Zr12MnNiTe4 (P-62m)

This crystal was built from Zr6MnTe2 (P-62m) by replacing 50% of the Mn by Ni in an ordered pattern.

We optimised the atoms and lattice with plane-wave PBE, keeping the symmetry. For comparison we relaxed it with the machine-learned potential PET-OMat-S and r2SCAN.

Computing times, on virtual CPUs of a shared Intel Xeon (Granite Rapids) server
Method | k-points | One run
PBE | 4×4×4 | 3 min on 1 CPU
r2SCAN | 4×4×4 | 2.5 min on 1 CPU
PET-OMat-S | n/a | under 1 s on 1 CPU
One run is the wall time to compute the 18-atom cell from scratch, at fixed geometry with those k-points, plus any analysis of its bands, orbitals and charges, which differs between methods.

The density of states is a broadened average over interpolated bands, and can be 20% or more from the value at the Fermi level itself. The properties listed below are for a state with no moment on Mn or Ni. The formation energy's elemental references include antiferromagnetic fcc Mn.

The crystal is hexagonal (P-62m). Its primitive cell in POSCAR format:
Zr12MnNiTe4
1.0
0 -7.2653 0
-3.9057 0 -6.7649
3.9057 0 -6.7649
Ni Mn Zr Te
1 1 12 4
Direct
0.75 0 0
0.25 0 0
0.0057 0 0.7599
0.4943 0 0.7599
0.0057 0.7599 0.2401
0.4943 0.7599 0.2401
0.0057 0.2401 0
0.4943 0.2401 0
0.75 0 0.4055
0.25 0 0.4006
0.75 0.4055 0.5945
0.25 0.4006 0.5994
0.75 0.5945 0
0.25 0.5994 0
0.501 0.3333 0.3333
0.999 0.3333 0.3333
0.501 0.6667 0.6667
0.999 0.6667 0.6667

Formation energy (eV/atom): PBE gives −0.556, PET-OMat-S gives −0.538, r2SCAN gives −0.596
Volume per atom (Å³): PBE gives 21.33, PET-OMat-S gives 21.39, r2SCAN gives 21.25
Bulk modulus (GPa): PBE gives 114, PET-OMat-S gives 105, r2SCAN gives 120
Density of states within 0.4 eV of E_F (states/eV per atom): PBE gives 0.80, r2SCAN gives 0.71

It has no band gap in PBE, and the states at the Fermi level are mainly Zr d.

At 0 K, PBE finds no imaginary vibration at the zone centre. Its PBE energy of mixing from Zr6MnTe2 and Zr6NiTe2 in the P-62m structure is −6 meV/atom.